Relaxed structures: HfRhAs

One point defect at a time was put into HfRhAs: Rh vacancy; Hf vacancy; Rh interstitial. The perfect cell has 24 atoms. Its lattice was held, and the atoms relaxed.

HfRhAs (F-43m), relaxed in TM (VASP):
{"group": "F-43m", "cell": {"a": 6.011}, "sites": [["As", "4b", 0, 0, 0.5], ["Hf", "4a", 0, 0, 0], ["Rh", "4d", 0.25, 0.25, 0.75]]}

A neutral Rh vacancy in HfRhAs (F-43m), 24-atom cell, relaxed in r2SCAN (our DFT code):
{"group": "F-43m", "cell": {"a": 12.089}, "sites": [["As", "16e", 0.1243, 0.1243, 0.3757], ["As", "16e", 0.127, 0.127, 0.873], ["Hf", "16e", 0.1256, 0.1256, 0.1256], ["Hf", "16e", 0.1336, 0.1336, 0.6336], ["Rh", "4c", 0.25, 0.25, 0.25], ["Rh", "24f", 0, 0, 0.2522]]}

A neutral Rh vacancy in HfRhAs (F-43m), 24-atom cell, relaxed in PBEsol (our DFT code):
{"group": "F-43m", "cell": {"a": 12.025}, "sites": [["As", "16e", 0.1242, 0.1242, 0.3758], ["As", "16e", 0.1262, 0.1262, 0.8738], ["Hf", "16e", 0.1256, 0.1256, 0.1256], ["Hf", "16e", 0.134, 0.134, 0.634], ["Rh", "4c", 0.25, 0.25, 0.25], ["Rh", "24f", 0, 0, 0.2527]]}

A neutral Rh vacancy in HfRhAs (F-43m), 24-atom cell, relaxed in TM (VASP):
{"group": "F-43m", "cell": {"a": 12.022}, "sites": [["As", "16e", 0.1242, 0.1242, 0.3758], ["As", "16e", 0.1259, 0.1259, 0.8741], ["Hf", "16e", 0.1257, 0.1257, 0.1257], ["Hf", "16e", 0.1343, 0.1343, 0.6343], ["Rh", "4c", 0.25, 0.25, 0.25], ["Rh", "24f", 0, 0, 0.2527]]}

A neutral Hf vacancy in HfRhAs (F-43m), 24-atom cell, relaxed in r2SCAN (our DFT code):
{"group": "F-43m", "cell": {"a": 12.089}, "sites": [["As", "4c", 0.25, 0.25, 0.25], ["As", "4d", 0.25, 0.25, 0.75], ["As", "24f", 0, 0, 0.2514], ["Hf", "4b", 0, 0, 0.5], ["Hf", "24g", 0.0012, 0.25, 0.75], ["Rh", "16e", 0.1235, 0.1235, 0.1235], ["Rh", "16e", 0.1256, 0.1256, 0.6256]]}

A neutral Hf vacancy in HfRhAs (F-43m), 24-atom cell, relaxed in PBEsol (our DFT code):
{"group": "F-43m", "cell": {"a": 12.025}, "sites": [["As", "4c", 0.25, 0.25, 0.25], ["As", "4d", 0.25, 0.25, 0.75], ["As", "24f", 0, 0, 0.2511], ["Hf", "4b", 0, 0, 0.5], ["Hf", "24g", 0.0009, 0.25, 0.75], ["Rh", "16e", 0.1225, 0.1225, 0.1225], ["Rh", "16e", 0.1256, 0.1256, 0.6256]]}

A neutral Hf vacancy in HfRhAs (F-43m), 24-atom cell, relaxed in TM (VASP):
{"group": "F-43m", "cell": {"a": 12.022}, "sites": [["As", "4c", 0.25, 0.25, 0.25], ["As", "4d", 0.25, 0.25, 0.75], ["As", "24f", 0, 0, 0.2518], ["Hf", "4b", 0, 0, 0.5], ["Hf", "24g", 0.0007, 0.25, 0.75], ["Rh", "16e", 0.1217, 0.1217, 0.1217], ["Rh", "16e", 0.1257, 0.1257, 0.6257]]}

A neutral Rh interstitial in HfRhAs (F-43m), 24-atom cell, spin-polarized, relaxed in r2SCAN (our DFT code):
{"group": "F-43m", "cell": {"a": 12.089}, "sites": [["As", "16e", 0.1242, 0.1242, 0.3758], ["As", "16e", 0.1286, 0.1286, 0.8714], ["Hf", "16e", 0.1249, 0.1249, 0.6249], ["Hf", "16e", 0.128, 0.128, 0.128], ["Rh", "4a", 0, 0, 0], ["Rh", "4c", 0.25, 0.25, 0.25], ["Rh", "4d", 0.25, 0.25, 0.75], ["Rh", "24f", 0, 0, 0.2508]]}

A neutral Rh interstitial in HfRhAs (F-43m), 24-atom cell, spin-polarized, relaxed in PBEsol (our DFT code):
{"group": "F-43m", "cell": {"a": 12.025}, "sites": [["As", "16e", 0.1241, 0.1241, 0.3759], ["As", "16e", 0.1286, 0.1286, 0.8714], ["Hf", "16e", 0.1249, 0.1249, 0.6249], ["Hf", "16e", 0.1281, 0.1281, 0.1281], ["Rh", "4a", 0, 0, 0], ["Rh", "4c", 0.25, 0.25, 0.25], ["Rh", "4d", 0.25, 0.25, 0.75], ["Rh", "24f", 0, 0, 0.2505]]}

A neutral Rh interstitial in HfRhAs (F-43m), 24-atom cell, spin-polarized, relaxed in TM (VASP):
{"group": "F-43m", "cell": {"a": 12.022}, "sites": [["As", "16e", 0.124, 0.124, 0.376], ["As", "16e", 0.1286, 0.1286, 0.8714], ["Hf", "16e", 0.125, 0.125, 0.625], ["Hf", "16e", 0.1284, 0.1284, 0.1284], ["Rh", "4a", 0, 0, 0], ["Rh", "4c", 0.25, 0.25, 0.25], ["Rh", "4d", 0.25, 0.25, 0.75], ["Rh", "24f", 0, 0, 0.2501]]}
